Monoclinic CrBiO4 from first principles

This crystal was modelled from YBiO4 (C2/c) by replacing Y by Cr.

Method
We optimised the atoms and lattice with plane-wave r2SCAN in our DFT code, keeping the symmetry. For comparison we relaxed it with PBEsol (our DFT code) and the machine-learned potential PET-OMat-S.

Computing times, on virtual CPUs of a shared AMD EPYC server
Method | k-points | One run
r2SCAN (our DFT code) | 7×7×8 | 1.8 min on 2 CPUs
PBEsol (our DFT code) | 7×7×8 | 2.1 min on 1 CPU
mBEEF (VASP) | 7×7×8 | not given
r2SCAN+rVV10 (our DFT code) | 7×7×8 | 75 s on 2 CPUs
HSE06 (our DFT code) | 7×7×8 | 74 s on 16 CPUs
PET-OMat-S | n/a | under 1 s on 1 CPU
One run is the wall time to compute the 12-atom cell from scratch, at fixed geometry with those k-points, plus any analysis of its bands, orbitals and charges, which differs between methods.

An atom moved by 1.0 Å as the cell relaxed, so its bonds may not be those that it was built with. To within 0.02 Å, the relaxed crystal has the higher symmetry I41/a. In a test of crystals so near a higher symmetry, about one in twenty had stopped over 1 meV per atom short of its minimum. r2SCAN tends to overstate a metal's moments. r2SCAN often misses the gap of magnetic compounds like this one. The density of states is a broadened average over interpolated bands, and can be 20% or more from the value at the Fermi level itself. Bulk CrBiO4 was computed with parallel spins. At its relaxed geometry under PBEsol, the lower of two antiparallel starts ends within 15 meV per magnetic atom, so the true order is left open. A review of the runs doubts the band gap, volume per atom and formation energy from HSE06 (our DFT code), as this method may have relaxed the cell to another structure than the given one.

Structure
The crystal is monoclinic, C2/c (No. 15), with a = 7.190 Å, b = 11.696 Å, c = 5.082 Å, β = 134.9°. Its sites are O 8f (0.252, 0.0491, 0.638), 8f (0.137, 0.2011, 0.135); Cr 4e (0, 0.1250, 1/4); Bi 4e (0, 0.6252, 1/4).

Properties
Property | r2SCAN | PBEsol | PET-OMat-S
Formation energy (eV/atom) | −1.683 | −1.626 | n/a
Spin moment per atom (μB) | 0.17 | 0.17 | n/a
Volume per atom (Å³) | 12.60 | 12.49 | 13.10
Bulk modulus (GPa) | n/a | 132 | n/a
Density of states within 0.4 eV of E_F (states/eV per atom) | 0.25 | 0.36 | n/a
Shear modulus (GPa) | n/a | 42 | n/a

It has no band gap in r2SCAN, and the states at the Fermi level are mainly Cr d and O p.

Stability
At 0 K, r2SCAN finds no imaginary vibration at the zone centre, though PET-OMat-S finds it unstable against strain.